Crystal record: BaTiO2S (Pmm2)

The starting structure is that of BaTiO3 (P4mm), with 1/3 of the O replaced by S in one ordered arrangement.

We optimised the atoms and lattice with plane-wave PBEsol in Quantum ESPRESSO, keeping the symmetry. We then ran G0W0@LDA (ABINIT) and r2SCAN (GPAW) on the result. For comparison we relaxed it with the machine-learned potential MACE-MPA-0+D3(BJ).

Computing times, on virtual CPUs of a shared server
Method | k-points | One run
PBEsol (Quantum ESPRESSO) | 5×7×5 | 1.8 min on 1 CPU
r2SCAN (GPAW) | 5×7×5 | not given
PBE0 (PySCF) | 3×4×3 | not given
G0W0@LDA (ABINIT) | 3×3×2 | not given
MACE-MPA-0+D3(BJ) | n/a | under 1 s on 1 CPU
One run is the wall time to compute the 5-atom cell from scratch, at fixed geometry with those k-points, plus any analysis of its bands, orbitals and charges, which differs between methods.

A machine-learned potential finds that this structure, once disturbed, distorts and gains at least 18 meV per atom. The G0W0@LDA gap is rough, as its k-mesh is coarse. The formation energy's elemental references include the S8 molecule. A review of the runs doubts the band gap from PBE0 (PySCF) and G0W0@LDA (ABINIT), as the step to a band edge, which was taken from another method's bands, may not hold here.

Property | Method and value
Band gap (eV) | PBEsol gives 1.44, G0W0@LDA gives 3.04, r2SCAN gives 1.79
Formation energy (eV/atom) | PBEsol gives −2.599, MACE-MPA-0+D3(BJ) gives −2.686
Volume per atom (Å³) | PBEsol gives 17.29, MACE-MPA-0+D3(BJ) gives 17.54
Highest TO phonon at Γ (cm⁻¹) | PBEsol gives 760, MACE-MPA-0+D3(BJ) gives 705

In PBEsol the valence edge is mainly S p and O p; the conduction edge is mainly Ti d.

At 0 K, PBEsol finds it unstable, with imaginary vibration at the zone centre (down to 68i cm⁻¹).

The crystal is orthorhombic (Pmm2). Its primitive cell in POSCAR format:
BaTiO2S
1.0
0 0 4.7691
3.7079 0 0
0 4.8875 0
O S Ti Ba
2 1 1 1
Direct
0 0.5 0.0327
0 0 0.4991
0.5 0 0.0852
0 0 0.1428
0.5 0.5 0.6002